Hexagonal Tb3Ni7B2 from first principles

The starting structure is Materials Project mp-1191556.

Method
VASP relaxed the atoms and the lattice in PBE, with PBE PAW potentials (B, Ni_pv, Tb_3), a 520 eV cutoff, Gaussian smearing of 0.1 eV and 6×6×2 k-points along the computed cell's own vectors. The spins are collinear and spin–orbit coupling is left out, so no moment has an orbital part. An atom's moment is the part within a sphere round it, so the atoms' moments needn't add up to the cell's.

Computing times, on virtual CPUs of a shared server
Method | k-points | Work | Runs | Total CPU time
PBE (VASP) | 6×6×2 | 1 cell of 24 atoms, relaxed | 4 | 3.8 h
A total includes any relaxation, mostly from another method's geometry, and further runs for band edges, spin states, other properties or references, whose cells and meshes can differ.

The 4f electrons of Tb are frozen in the core, as in Tb³⁺, so no computed moment includes theirs. By Hund's rules the free ion has 9 μB, from spin and orbit together, and a crystal's field can lower that. The PBE formation energy is against the pure elements, each relaxed by the same method, and has no fitted corrections. In a test on known compounds, such values lay typically 0.05 eV per atom from measured enthalpies, and over 0.18 in one case of ten. It doesn't show whether the crystal is stable against other compounds.

Structure
The crystal is hexagonal, P63/mmc (No. 194), with a = 5.082 Å, c = 14.291 Å. These and the sites are of the conventional cell, and the computed one has 24 atoms.

Element | Site | Position | Spin moment in PBE, without the 4f electrons of Tb (μB)
B | 2c | 1/3, 2/3, 1/4 | 0.00
B | 2b | 0, 0, 1/4 | 0.00
Ni | 12k | 0.1655, 0.3310, 0.1494 | 0.00
Ni | 2a | 0, 0, 0 | 0.00
Tb | 4f | 2/3, 1/3, 0.0319 | 0.00
Tb | 2d | 2/3, 1/3, 1/4 | 0.00

Results
Net spin moment of the 24-atom cell, without the 4f electrons of Tb: PBE gives 0.00 μB
Formation energy: PBE gives −0.498 eV/atom
Volume: PBE gives 13.32 Å³ per atom

In PBE the state given has no atom with a moment of 0.1 μB or more, and no gap or one of under 0.1 eV. Its spins started with sizes of 1.5 μB on Ni. The crystal was first relaxed from a start with parallel spins, and two other patterns of signs were then tried at that geometry. Both ended with much the same moments as the first. An order that wasn't tried may lie lower. The relaxation kept the symmetry of the atoms and their starting spins. Any distortions of under 0.02 Å were then averaged out.